Crystal record: Zn2In4Se5S3 (Pm)

Zn2In4Se5S3 was derived from ZnIn2S4 (R3m) by replacing 62.5% of the S by Se in an ordered pattern.

rev-vdW-DF2: plane-wave DFT (VASP), gave the structure
HSE06+D3(BJ): hybrid DFT (VASP), at the rev-vdW-DF2 geometry
MACE-MPA-0+D3(BJ): machine-learned potential, relaxed for itself

Computing times, on virtual CPUs of a shared Intel Xeon server
Method | k-points | One run
rev-vdW-DF2 (VASP) | 7×4×2 | 4 min on 16 CPUs
r2SCAN+D3(BJ) (VASP) | 7×4×2 | 6.9 min on 8 CPUs
r2SCANh (VASP) | 4×2×1 | 5 min on 12 CPUs
HSE06+D3(BJ) (VASP) | 4×2×1 | 6.4 min on 12 CPUs
MACE-MPA-0+D3(BJ) | n/a | under 1 s on 1 CPU
One run is the wall time to compute the 14-atom cell from scratch, at fixed geometry with those k-points, plus any analysis of its bands, orbitals and charges, which differs between methods.

The formation energy's elemental references include the S8 molecule.

Property | Method and value
Band gap (eV) | rev-vdW-DF2 gives 0.08, HSE06+D3(BJ) gives 0.83
Formation energy (eV/atom) | rev-vdW-DF2 gives −0.562, MACE-MPA-0+D3(BJ) gives −0.571
Volume per atom (Å³) | rev-vdW-DF2 gives 25.28, MACE-MPA-0+D3(BJ) gives 25.11
Bulk modulus (GPa) | MACE-MPA-0+D3(BJ) gives 33

The rev-vdW-DF2 gap is so narrow that the bands may be crossed or inverted.

At 0 K, MACE-MPA-0+D3(BJ) finds no imaginary vibration in a supercell of 56 atoms.

The crystal is monoclinic (Pm). Its primitive cell in POSCAR format:
Zn2In4Se5S3
1.0
4.0015 0 0
0 -6.9253 -0.0087
0 2.2927 -12.7679
Se S Zn In
5 3 2 4
Direct
0 0.1041 0.2815
0.5 0.5873 0.2893
0.5 0.8541 0.0604
0.5 0.0272 0.5766
0.5 0.4382 0.8104
0 0.3447 0.0532
0 0.5311 0.5848
0 0.9355 0.8014
0 0.0051 0
0.5 0.4951 0.0198
0 0.2354 0.7023
0.5 0.7374 0.7031
0.5 0.9589 0.373
0 0.462 0.3922

Zn has 2 S at 2.33 to 2.54 and 2 Se at 2.45 to 2.68 Å.